Relaxed structures: Rh4Co

Films of Rh4Co with (110) faces were cut to different thicknesses. Each has the bulk's composition, and bare surfaces. Indices refer to the conventional cell of the ordered crystal (I4/m). On the cubic axes of the simpler crystal in which Co and Rh aren't told apart, (110) is of the type {210}. The in-plane lattice was held at the bulk's, and all atoms relaxed.

The (110) surface of Rh4Co (I4/m), 4.2 Å film, spin-polarized, relaxed in r2SCAN:
5
Lattice="4.6027 -0.016 0 -1.5453 3.4566 0 0 0 16.3362" pbc="T T F"
Rh 0.689 0.308 6.635
Rh 1.503 2.745 7.313
Co -0.773 1.728 8.168
Rh 1.555 0.695 9.024
Rh 2.368 3.132 9.701

The (110) surface of Rh4Co (I4/m), 4.2 Å film, spin-polarized, relaxed in PBEsol:
5
Lattice="4.5677 0 0 -1.5217 3.4038 0 0 0 16.3362" pbc="T T F"
Rh 0.681 0.304 6.643
Rh 1.51 2.717 7.349
Co -0.761 1.702 8.168
Rh 1.536 0.687 8.987
Rh 2.365 3.099 9.693

The (110) surface of Rh4Co (I4/m), 8.3 Å film, spin-polarized, relaxed in r2SCAN:
10
Lattice="4.6027 -0.016 0 -1.5453 3.4566 0 0 0 20.5062" pbc="T T F"
Rh 0.648 0.29 6.597
Rh 1.483 2.737 7.31
Co -0.771 1.729 8.144
Rh 1.538 0.688 8.956
Rh 2.304 3.104 9.837
Rh -0.019 2.065 10.669
Rh 2.292 1.025 11.55
Co 3.056 3.44 12.362
Rh 0.801 2.432 13.196
Rh 3.182 1.422 13.91

The (110) surface of Rh4Co (I4/m), 8.3 Å film, spin-polarized, relaxed in PBEsol:
10
Lattice="4.5677 0 0 -1.5217 3.4038 0 0 0 20.5062" pbc="T T F"
Rh 0.655 0.293 6.657
Rh 1.49 2.708 7.343
Co 3.777 1.688 8.159
Rh 1.526 0.682 8.982
Rh 2.303 3.072 9.849
Rh -0.018 2.034 10.657
Rh 2.28 1.019 11.524
Co 0.03 0.014 12.347
Rh 0.795 2.397 13.163
Rh 3.152 1.409 13.849

The (110) surface of Rh4Co (I4/m), 12.5 Å film, spin-polarized, relaxed in r2SCAN:
15
Lattice="4.6027 -0.016 0 -1.5453 3.4566 0 0 0 24.6762" pbc="T T F"
Rh 0.662 0.296 6.588
Rh 1.492 2.741 7.306
Co 3.826 1.71 8.087
Rh 1.544 0.69 8.95
Rh 2.309 3.106 9.831
Rh -0.021 2.064 10.647
Rh 2.301 1.029 11.521
Co 0 0 12.338
Rh 0.756 2.412 13.155
Rh 3.079 1.376 14.029
Rh 0.748 0.334 14.845
Rh 1.513 2.75 15.726
Co -0.769 1.73 16.589
Rh 1.566 0.7 17.37
Rh 2.396 3.145 18.088

The (110) surface of Rh4Co (I4/m), 12.5 Å film, spin-polarized, relaxed in PBEsol:
15
Lattice="4.5677 0 0 -1.5217 3.4038 0 0 0 24.6762" pbc="T T F"
Rh 0.664 0.297 6.664
Rh 1.494 2.71 7.348
Co 3.773 1.687 8.139
Rh 1.527 0.683 8.992
Rh 2.306 3.073 9.848
Rh -0.016 2.035 10.66
Rh 2.284 1.021 11.528
Co 0 0 12.338
Rh 0.762 2.383 13.148
Rh 3.062 1.369 14.017
Rh 0.74 0.331 14.828
Rh 1.519 2.721 15.684
Co -0.727 1.717 16.537
Rh 1.553 0.694 17.328
Rh 2.382 3.107 18.012
